Relaxed structures: InAlS3

In InAlS3, every S atom was replaced by O or Te. Each began in the structure of InAlS3, and the atoms and the lattice relaxed within its symmetry.

InAlS3 (Cmc21), relaxed in LDA (GPAW):
{"group": "Cmc2_1", "cell": {"a": 3.729, "b": 18.803, "c": 6.069}, "sites": [["Al", "4a", 0, 0.3869, 0.5597], ["In", "4a", 0, 0.1652, 0.5006], ["S", "4a", 0, 0.062, 0.2031], ["S", "4a", 0, 0.2803, 0.7418], ["S", "4a", 0, 0.3985, 0.1963]]}

InAlS3 (Cmc21), relaxed in BEEF-vdW (VASP):
{"group": "Cmc2_1", "cell": {"a": 3.804, "b": 20.224, "c": 6.229}, "sites": [["Al", "4a", 0, 0.3808, 0.5606], ["In", "4a", 0, 0.1683, 0.501], ["S", "4a", 0, 0.0713, 0.1986], ["S", "4a", 0, 0.2807, 0.7392], ["S", "4a", 0, 0.3908, 0.2021]]}

InAlS3 (Cmc21), relaxed in HSE06+D3(BJ) (our DFT code):
{"group": "Cmc2_1", "cell": {"a": 3.736, "b": 18.811, "c": 6.079}, "sites": [["Al", "4a", 0, 0.3872, 0.9396], ["In", "4a", 0, 0.1652, 0.9996], ["S", "4a", 0, 0.0623, 0.2977], ["S", "4a", 0, 0.2806, 0.7601], ["S", "4a", 0, 0.3974, 0.3015]]}

InAlO3 (Cmc21), relaxed in rVV10 (our DFT code):
{"group": "Cmc2_1", "cell": {"a": 3.251, "b": 15.046, "c": 5.168}, "sites": [["Al", "4a", 0, 0.4039, 0.9411], ["In", "4a", 0, 0.1693, 0.9881], ["O", "4a", 0, 0.0647, 0.3233], ["O", "4a", 0, 0.294, 0.7681], ["O", "4a", 0, 0.3872, 0.2779]]}

InAlO3 (Cmc21), relaxed in HSE06+D3(BJ) (our DFT code):
{"group": "Cmc2_1", "cell": {"a": 3.193, "b": 14.702, "c": 5.055}, "sites": [["Al", "4a", 0, 0.4038, 0.5594], ["In", "4a", 0, 0.1689, 0.5096], ["O", "4a", 0, 0.0646, 0.1806], ["O", "4a", 0, 0.2931, 0.7316], ["O", "4a", 0, 0.3869, 0.2203]]}

InAlTe3 (Cmc21), relaxed in LDA (GPAW):
{"group": "Cmc2_1", "cell": {"a": 4.186, "b": 21.214, "c": 6.858}, "sites": [["Al", "4a", 0, 0.3831, 0.9384], ["In", "4a", 0, 0.1623, 0.0071], ["Te", "4a", 0, 0.0569, 0.2949], ["Te", "4a", 0, 0.2755, 0.7487], ["Te", "4a", 0, 0.4031, 0.3094]]}

InAlTe3 (Cmc21), relaxed in BEEF-vdW (VASP):
{"group": "Cmc2_1", "cell": {"a": 4.299, "b": 23.208, "c": 7.118}, "sites": [["Al", "4a", 0, 0.3763, 0.9372], ["In", "4a", 0, 0.1651, 0.0081], ["Te", "4a", 0, 0.0675, 0.2997], ["Te", "4a", 0, 0.2763, 0.7513], ["Te", "4a", 0, 0.395, 0.3022]]}

InAlTe3 (Cmc21), relaxed in HSE06+D3(BJ) (our DFT code):
{"group": "Cmc2_1", "cell": {"a": 4.178, "b": 21.212, "c": 6.858}, "sites": [["Al", "4a", 0, 0.3823, 0.9378], ["In", "4a", 0, 0.162, 0.0074], ["Te", "4a", 0, 0.0574, 0.2969], ["Te", "4a", 0, 0.275, 0.7494], ["Te", "4a", 0, 0.4026, 0.307]]}
